Crystal record: Y2ZnAl (P4/mmm)

The starting structure is a calculated one from the Open Quantum Materials Database.

Our DFT code relaxed the cell in r2SCAN, with our DFT code's soft PAW datasets, plane waves to 500 eV, Gaussian smearing of 0.1 eV. A copy was also relaxed with the hybrid HSE06 (our DFT code).

Computing times, on virtual CPUs of a shared AMD EPYC server
Method | k-points | One run
r2SCAN (our DFT code) | 10×10×5 | 23 s on 1 CPU
rSCAN (VASP) | 10×10×5 | not given
HSE06 (our DFT code) | 8×8×4 | 36 s on 2 CPUs
HSE12s (our DFT code) | 8×8×4 | 37 s on 2 CPUs
One run is the wall time to compute the 4-atom cell from scratch, at fixed geometry with those k-points, plus any analysis of its bands, orbitals and charges, which differs between methods.

The plasma energy is the unscreened one, from the bands' slopes on the Fermi surface, which was sampled on a fine grid of its own, and not on the k-mesh. It is not the plasmon's energy, which is shifted by transitions between bands. Among metals that have been measured, Drude fits to optical data mostly come within 10% of such values for simple and noble metals. They are up to about 40% lower for transition metals and their compounds, and lower still for strongly correlated ones. The mean over directions is a root mean square. The resistivity is only the part that phonons cause in a perfect, ordered crystal, by the Boltzmann equation with harmonic phonons and no thermal expansion. In tests, half of 74 compounds measured 1.1 to 2 times r2SCAN's value, or 1.2 to 2.1 times PBEsol's, in part from their defects. A quarter measured more, carbides often several times as much, and a few about a third less than was computed. The mean over directions is the inverse of the mean conductivity, and is near a polycrystal's value. HSE06 tends to make a metal's bands too wide and its moments too large, so a GGA is often nearer to measurement.

The crystal is tetragonal (P4/mmm). Its primitive cell in extended XYZ format, in Å:
4
Lattice="3.559 0 0 0 3.559 0 0 0 7.2737" pbc="T T T"
Al 1.779 1.779 3.637
Zn 1.779 1.779 0
Y 0 0 1.776
Y 0 0 5.497

Method | Formation energy (eV/atom) | Volume per atom (Å³) | Resistivity from phonons at 300 K (mean over directions), in μΩ cm | Drude plasma energy (mean over directions), in eV
r2SCAN | −0.448 | 23.03 | 33.6 | 3.57
HSE06 | −0.466 | 23.21 | n/a | n/a

It has no band gap in r2SCAN, and the states at the Fermi level are mainly Y d. It has none in HSE06 or HSE12s either.

At 0 K, r2SCAN finds no imaginary vibration in a supercell of 128 atoms.